Relaxed structures: NbMoN2

Films of NbMoN2 with (11-20) faces were cut to different thicknesses. Each has the bulk's composition, and bare surfaces. The in-plane lattice was held at the bulk's, and all atoms relaxed.

NbMoN2 (P-6m2), relaxed in PBEsol:
{"group": "P-6m2", "cell": {"a": 2.898, "c": 11.31}, "sites": [["Mo", "2i", "2/3", "1/3", 0.3777], ["N", "1c", "1/3", "2/3", 0], ["N", "1d", "1/3", "2/3", 0.5], ["N", "2h", "1/3", "2/3", 0.2544], ["Nb", "2i", "2/3", "1/3", 0.1273]]}

The (11-20) surface of NbMoN2 (P-6m2), 4.3 Å film, relaxed in PBEsol:
24
Lattice="11.3119 0 0 0 5.0185 0 0 0 15.8975" pbc="T T F"
N 0 0.709 6.614
N 2.827 0.771 6.602
N 5.656 0.82 6.62
N 8.485 0.771 6.602
Nb 1.455 4.275 6.571
Nb 9.857 4.275 6.571
Mo 4.293 4.325 6.718
Mo 7.019 4.325 6.718
Nb 1.418 1.63 7.949
Mo 4.24 1.644 7.949
Mo 7.072 1.644 7.949
Nb 9.894 1.63 7.949
N 5.656 3.217 7.949
N 0 3.315 7.949
N 2.829 3.299 7.949
N 8.483 3.299 7.949
Mo 4.293 4.325 9.18
Mo 7.019 4.325 9.18
N 0 0.709 9.283
N 2.827 0.771 9.296
N 5.656 0.82 9.277
N 8.485 0.771 9.296
Nb 1.455 4.275 9.327
Nb 9.857 4.275 9.327

The (11-20) surface of NbMoN2 (P-6m2), 4.3 Å film, relaxed in r2SCAN:
24
Lattice="11.3671 0 0 0 5.0536 0 0 0 15.8975" pbc="T T F"
N 0 0.709 6.605
N 2.823 0.782 6.589
N 5.684 0.841 6.607
N 8.544 0.782 6.589
Nb 1.465 4.306 6.556
Nb 9.902 4.306 6.556
Mo 4.32 4.362 6.72
Mo 7.047 4.362 6.72
Nb 1.424 1.635 7.949
Mo 4.26 1.648 7.949
Mo 7.107 1.648 7.949
Nb 9.944 1.635 7.949
N 5.684 3.226 7.949
N 0 3.324 7.949
N 2.831 3.313 7.949
N 8.536 3.313 7.949
Mo 4.32 4.362 9.177
Mo 7.047 4.362 9.177
N 0 0.709 9.293
N 2.823 0.782 9.309
N 5.684 0.841 9.29
N 8.544 0.782 9.309
Nb 1.465 4.306 9.341
Nb 9.902 4.306 9.341

The (11-20) surface of NbMoN2 (P-6m2), 5.8 Å film, relaxed in PBEsol:
32
Lattice="11.3119 0 0 0 5.0185 0 0 0 17.3462" pbc="T T F"
N 0 0.7 6.618
N 2.864 0.748 6.623
N 8.448 0.748 6.623
N 5.656 0.79 6.618
Nb 1.458 4.283 6.57
Nb 9.854 4.283 6.57
Mo 4.282 4.314 6.724
Mo 7.03 4.314 6.724
Nb 1.427 1.662 7.909
Mo 4.256 1.67 7.919
Mo 7.056 1.67 7.919
Nb 9.885 1.662 7.909
N 0 3.337 7.901
N 2.862 3.331 7.927
N 8.45 3.331 7.927
N 5.656 3.306 7.972
N 0 0.827 9.446
N 2.862 0.822 9.419
N 5.656 0.797 9.374
N 8.45 0.822 9.419
Nb 1.427 4.171 9.437
Mo 4.256 4.179 9.428
Mo 7.056 4.179 9.428
Nb 9.885 4.171 9.437
Mo 4.282 1.805 10.622
Mo 7.03 1.805 10.622
N 0 3.209 10.729
N 2.864 3.258 10.723
N 5.656 3.299 10.728
N 8.448 3.258 10.723
Nb 1.458 1.774 10.776
Nb 9.854 1.774 10.776

The (11-20) surface of NbMoN2 (P-6m2), 5.8 Å film, relaxed in r2SCAN:
32
Lattice="11.3671 0 0 0 5.0536 0 0 0 17.3462" pbc="T T F"
N 0 0.706 6.594
N 2.875 0.756 6.612
N 5.684 0.803 6.609
N 8.492 0.756 6.612
Nb 1.478 4.325 6.557
Nb 9.889 4.325 6.557
Mo 4.309 4.346 6.709
Mo 7.058 4.346 6.709
Nb 1.435 1.672 7.907
Mo 4.279 1.677 7.92
Mo 7.089 1.677 7.92
Nb 9.932 1.672 7.907
N 0 3.349 7.881
N 2.877 3.347 7.911
N 8.49 3.347 7.911
N 5.684 3.323 7.958
N 2.877 0.82 9.436
N 5.684 0.797 9.388
N 8.49 0.82 9.436
Nb 1.435 4.198 9.439
Mo 4.279 4.204 9.427
Mo 7.089 4.204 9.427
Nb 9.932 4.198 9.439
N 0 0.822 9.465
Mo 4.309 1.82 10.638
Mo 7.058 1.82 10.638
N 2.875 3.283 10.734
N 5.684 3.33 10.737
N 8.492 3.283 10.734
Nb 1.478 1.798 10.79
Nb 9.889 1.798 10.79
N 0 3.233 10.752
